Relaxed structures: Ti2O

In Ti2O, every Ti atom was replaced by V or Fe. Each began in the structure of Ti2O, and the atoms and the lattice relaxed within its symmetry.

V2O (P-3m1), relaxed in r2SCAN (VASP):
{"group": "P-3m1", "cell": {"a": 2.678, "c": 5.043}, "sites": [["O", "1a", 0, 0, 0], ["V", "2d", "1/3", "2/3", 0.2749]]}

V2O (P-3m1), relaxed in PBEsol (VASP):
{"group": "P-3m1", "cell": {"a": 2.668, "c": 4.985}, "sites": [["O", "1a", 0, 0, 0], ["V", "2d", "1/3", "2/3", 0.2736]]}

V2O (P-3m1), relaxed in mBEEF (VASP):
{"group": "P-3m1", "cell": {"a": 2.671, "c": 5.043}, "sites": [["O", "1a", 0, 0, 0], ["V", "2d", "1/3", "2/3", 0.2768]]}

Fe2O (P-3m1), spin-polarized, relaxed in r2SCAN (VASP) (doubtful):
{"group": "P-3m1", "cell": {"a": 2.761, "c": 4.764}, "sites": [["Fe", "2d", "1/3", "2/3", 0.284], ["O", "1a", 0, 0, 0]]}

Fe2O (P-3m1), spin-polarized, relaxed in PBEsol (VASP):
{"group": "P-3m1", "cell": {"a": 2.764, "c": 4.614}, "sites": [["Fe", "2d", "1/3", "2/3", 0.2877], ["O", "1a", 0, 0, 0]]}

Fe2O (P-3m1), spin-polarized, relaxed in mBEEF (VASP):
{"group": "P-3m1", "cell": {"a": 2.764, "c": 4.763}, "sites": [["Fe", "2d", "1/3", "2/3", 0.2841], ["O", "1a", 0, 0, 0]]}

V2O (P-3m1), held on the lattice of Ti2O, relaxed in r2SCAN (VASP):
{"group": "P-3m1", "cell": {"a": 2.957, "c": 4.82}, "sites": [["O", "1a", 0, 0, 0], ["V", "2d", "1/3", "2/3", 0.2675]]}

V2O (P-3m1), held on the lattice of Ti2O, relaxed in PBEsol (VASP):
{"group": "P-3m1", "cell": {"a": 2.953, "c": 4.729}, "sites": [["O", "1a", 0, 0, 0], ["V", "2d", "1/3", "2/3", 0.2618]]}

V2O (P-3m1), held on the lattice of Ti2O, relaxed in mBEEF (VASP):
{"group": "P-3m1", "cell": {"a": 2.957, "c": 4.815}, "sites": [["O", "1a", 0, 0, 0], ["V", "2d", "1/3", "2/3", 0.2698]]}
